Relaxed structures: K3BP2

Films of K3BP2 with (110) faces were cut to different thicknesses. Each has the bulk's composition, and bare surfaces. The in-plane lattice was held at the bulk's, and all atoms relaxed.

The (110) surface of K3BP2 (C2/c), 6.2 Å film, relaxed in HSE06:
12
Lattice="8.9673 0.0182 0 -1.6728 6.258 0 0 0 17.3583" pbc="T T F"
K 0.552 1.708 6.508
P 5.448 5.848 6.595
K 5.484 2.425 7.02
B 6.744 5.08 7.509
K 2.381 5.305 7.759
P -0.952 4.223 8.447
P 2.65 2.178 8.911
K 8.284 1.114 9.599
B 3.921 1.339 9.85
K 5.181 3.995 10.338
P 5.217 0.572 10.763
K 1.146 4.693 10.851

The (110) surface of K3BP2 (C2/c), 6.2 Å film, relaxed in PBEsol:
12
Lattice="8.8527 -0.0001 0 -1.6639 6.1709 0 0 0 17.3583" pbc="T T F"
K 0.52 1.673 6.512
P 5.326 5.747 6.649
K 5.39 2.363 7.08
B 6.656 4.987 7.529
K 2.294 5.225 7.761
P -0.901 4.15 8.444
P 2.565 2.155 8.914
K 8.223 1.08 9.597
B 3.86 1.318 9.829
K 5.126 3.942 10.278
P 5.191 0.558 10.709
K 1.144 4.632 10.846

The (110) surface of K3BP2 (C2/c), 6.2 Å film, relaxed in r2SCAN:
12
Lattice="8.9931 -0.0016 0 -1.6914 6.2184 0 0 0 17.3583" pbc="T T F"
K 0.541 1.642 6.505
P 5.408 5.75 6.648
K 5.484 2.346 7.089
B 6.755 5.007 7.507
K 2.33 5.251 7.761
P -0.925 4.199 8.411
P 2.614 2.154 8.947
K 8.353 1.101 9.597
B 3.927 1.345 9.851
K 5.198 4.005 10.269
P 5.274 0.601 10.71
K 1.148 4.711 10.853

The (110) surface of K3BP2 (C2/c), 12.3 Å film, relaxed in HSE06:
24
Lattice="8.9673 0.0182 0 -1.6728 6.258 0 0 0 23.5287" pbc="T T F"
K 0.633 1.516 6.436
P 5.357 5.818 6.7
K 5.505 2.405 6.873
B 6.799 5.02 7.324
K 2.364 5.278 7.839
P -0.771 4.13 7.998
P 2.695 2.169 8.967
K 8.374 1.083 9.609
B 3.976 1.401 9.922
K 5.374 4.175 10.094
K 0.788 4.801 10.816
P 5.234 0.657 10.921
P 7.117 5.833 12.607
K 2.596 1.672 12.713
K 6.977 2.316 13.435
B -0.593 5.072 13.606
K 3.977 5.408 13.92
P 0.689 4.303 14.562
P 4.155 2.343 15.531
K 1.02 1.195 15.689
B 5.552 1.471 16.204
K 6.846 4.086 16.656
P 6.994 0.673 16.829
K 2.751 4.957 17.092

The (110) surface of K3BP2 (C2/c), 12.3 Å film, relaxed in PBEsol:
24
Lattice="8.8527 -0.0001 0 -1.6639 6.1709 0 0 0 23.5287" pbc="T T F"
K 0.607 1.519 6.494
P 5.247 5.759 6.78
K 5.396 2.383 6.966
B 6.696 4.957 7.398
K 2.302 5.226 7.895
P -0.761 4.075 8.073
P 2.616 2.16 9.009
K 8.272 1.06 9.64
B 3.913 1.383 9.947
K 5.301 4.112 10.126
K 0.787 4.722 10.846
P 5.184 0.634 10.934
P 6.996 5.738 12.595
K 2.541 1.65 12.683
K 6.88 2.26 13.403
B -0.585 4.989 13.581
K 3.908 5.312 13.889
P 0.711 4.212 14.52
P 4.088 2.297 15.456
K 1.025 1.147 15.634
B 5.484 1.415 16.13
K 6.784 3.99 16.563
P 6.933 0.614 16.749
K 2.721 4.853 17.035

The (110) surface of K3BP2 (C2/c), 12.3 Å film, relaxed in r2SCAN:
24
Lattice="8.9931 -0.0016 0 -1.6914 6.2184 0 0 0 23.5287" pbc="T T F"
K 0.62 1.479 6.46
P 5.328 5.741 6.758
K 5.484 2.344 6.953
B 6.791 4.955 7.351
K 2.338 5.229 7.878
P -0.786 4.105 8.01
P 2.657 2.14 9.023
K 8.403 1.053 9.621
B 3.973 1.388 9.945
K 5.379 4.146 10.108
K 0.791 4.766 10.823
P 5.262 0.658 10.914
P 7.111 5.76 12.615
K 2.589 1.655 12.706
K 6.994 2.273 13.42
B -0.593 5.033 13.583
K 3.969 5.366 13.908
P 0.722 4.28 14.505
P 4.166 2.316 15.519
K 1.041 1.191 15.651
B 5.582 1.464 16.178
K 6.889 4.075 16.575
P 7.044 0.678 16.771
K 2.76 4.942 17.069

The (110) surface of K3BP2 (C2/c), 18.5 Å film, relaxed in HSE06:
36
Lattice="8.9673 0.0182 0 -1.6728 6.258 0 0 0 29.6992" pbc="T T F"
K 0.617 1.527 6.403
P 5.355 5.818 6.675
K 5.504 2.403 6.879
B 6.796 5.023 7.303
K 2.356 5.283 7.788
P -0.776 4.134 7.983
P 2.687 2.167 8.928
K 8.395 1.078 9.588
B 3.978 1.416 9.883
K 5.362 4.192 10.079
K 0.825 4.796 10.764
P 5.248 0.69 10.879
K 2.568 1.657 12.669
P 7.077 5.821 12.658
K 7.013 2.315 13.317
B -0.535 5.018 13.481
K 3.948 5.443 13.915
P 0.82 4.174 14.244
P 4.249 2.37 15.455
K 1.122 1.102 15.784
B 5.604 1.527 16.218
K 7.023 4.247 16.382
P 6.959 0.742 17.041
K 2.501 4.887 17.03
P -0.178 5.855 18.82
K 4.244 1.748 18.935
K -0.293 2.352 19.621
B 1.091 5.128 19.816
K 5.642 5.485 20.111
P 2.382 4.377 20.771
P 5.845 2.41 21.717
K 2.713 1.261 21.912
B 7.241 1.54 22.396
K -0.435 4.142 22.82
P 8.681 0.744 23.024
K 4.453 5.017 23.296

The (110) surface of K3BP2 (C2/c), 18.5 Å film, relaxed in PBEsol:
36
Lattice="8.8527 -0.0001 0 -1.6639 6.1709 0 0 0 29.6992" pbc="T T F"
K 0.583 1.546 6.492
P 5.235 5.776 6.774
K 5.385 2.399 6.981
B 6.68 4.976 7.404
K 2.286 5.245 7.877
P -0.781 4.096 8.09
P 2.608 2.17 8.995
K 8.278 1.068 9.648
B 3.908 1.408 9.94
K 5.277 4.139 10.14
K 0.811 4.731 10.827
P 5.185 0.672 10.93
K 2.52 1.642 12.684
P 6.954 5.751 12.674
K 6.906 2.286 13.33
B -0.543 4.963 13.505
K 3.886 5.365 13.935
P 0.813 4.111 14.272
P 4.178 2.329 15.428
K 1.106 1.074 15.764
B 5.534 1.477 16.194
K 6.938 4.154 16.369
P 6.89 0.689 17.025
K 2.471 4.797 17.015
P -0.194 5.767 18.769
K 4.181 1.708 18.872
K -0.286 2.301 19.559
B 1.083 5.032 19.759
K 5.567 5.371 20.051
P 2.384 4.269 20.704
P 5.772 2.344 21.609
K 2.705 1.194 21.822
B 7.164 1.463 22.295
K -0.394 4.041 22.718
P 8.609 0.664 22.926
K 4.409 4.893 23.207

The (110) surface of K3BP2 (C2/c), 18.5 Å film, relaxed in r2SCAN:
36
Lattice="8.9931 -0.0016 0 -1.6914 6.2184 0 0 0 29.6992" pbc="T T F"
K 0.612 1.503 6.438
P 5.33 5.759 6.735
K 5.486 2.361 6.946
B 6.789 4.974 7.336
K 2.337 5.247 7.839
P -0.792 4.122 8.001
P 2.66 2.148 8.99
K 8.417 1.06 9.609
B 3.979 1.408 9.918
K 5.369 4.168 10.102
K 0.821 4.772 10.776
P 5.272 0.689 10.889
K 2.564 1.638 12.68
P 7.076 5.758 12.675
K 7.024 2.276 13.337
B -0.548 4.986 13.486
K 3.945 5.4 13.927
P 0.82 4.155 14.241
P 4.25 2.333 15.458
K 1.124 1.088 15.772
B 5.617 1.502 16.213
K 7.039 4.21 16.362
P 6.987 0.728 17.025
K 2.505 4.85 17.019
P -0.202 5.799 18.81
K 4.249 1.716 18.923
K -0.3 2.32 19.597
B 1.091 5.079 19.781
K 5.646 5.427 20.09
P 2.41 4.339 20.709
P 5.862 2.366 21.698
K 2.733 1.24 21.86
B 7.274 1.512 22.364
K -0.417 4.127 22.753
P 8.733 0.727 22.964
K 4.458 4.985 23.261
